Relaxed structures: Pb3SeTe2

In Pb3SeTe2, every Pb atom was replaced by Mg, Zn or Hg. Each began in the structure of Pb3SeTe2, and the atoms and the lattice relaxed within its symmetry.

Hg3SeTe2 (P-3m1), held on the lattice of Pb3SeTe2, relaxed in PBEsol (VASP):
{"group": "P-3m1", "cell": {"a": 4.476, "c": 10.953}, "sites": [["Hg", "1a", 0, 0, 0], ["Hg", "2d", "1/3", "2/3", 0.347], ["Se", "1b", 0, 0, 0.5], ["Te", "2d", "1/3", "2/3", 0.8309]]}
